Computed properties of Cs2CuSbBr6 (P4/mmm)

Cs2CuSbBr6 was derived from Cs2CuBiI6 (P4/mmm; itself made from CsPbI3 by substitution) by replacing I by Br, then replacing Bi by Sb.

How was it computed?
Structure relaxed by PBEsol in the program VASP. Relaxed separately: the machine-learned potential PET-OMAD-S.

Computing times, on virtual CPUs of a shared server
Method | k-points | One run
PBEsol (VASP) | 6×6×3 | 3.1 min on 2 CPUs
PET-OMAD-S | n/a | under 1 s on 1 CPU
One run is the wall time to compute the 10-atom cell from scratch, at fixed geometry with those k-points, plus any analysis of its bands, orbitals and charges, which differs between methods.

A machine-learned potential finds that this structure, once disturbed, distorts and gains at least 55 meV per atom. The density of states is a broadened average over interpolated bands, and can be 20% or more from the value at the Fermi level itself. The orbitals' densities at the program's own Fermi level add up to more than the PBEsol density of states. Two such values in three are over 10% too low, and some by half. The formation energy's elemental references include the Br2 molecule.

Where are the atoms?
data_Cs2CuSbBr6
_symmetry_space_group_name_H-M 'P4/mmm'
_symmetry_Int_Tables_number 123
_cell_length_a 5.494
_cell_length_b 5.494
_cell_length_c 10.69
_cell_angle_alpha 90
_cell_angle_beta 90
_cell_angle_gamma 90
loop_
_atom_site_label
_atom_site_fract_x
_atom_site_fract_y
_atom_site_fract_z
Cu1 0 0 0
Br1 0 0.5 0
Br2 0 0 0.2393
Br3 0 0.5 0.5
Cs1 0.5 0.5 0.2183
Sb1 0 0 0.5

What is known of its stability?
At 0 K, PET-OMAD-S finds it unstable, with imaginary vibration at the zone centre (down to 60i cm⁻¹).

What does the calculation predict?
Formation energy (eV/atom): PBEsol gives −1.134, PET-OMAD-S gives −1.112
Volume per atom (Å³): PBEsol gives 32.27, PET-OMAD-S gives 32.34
Bulk modulus (GPa): PET-OMAD-S gives 27
Density of states at E_F (states/eV per atom): PBEsol gives 0.18

It has no band gap in PBEsol, and the states at the Fermi level are mainly Cu d, Br p and Sb p.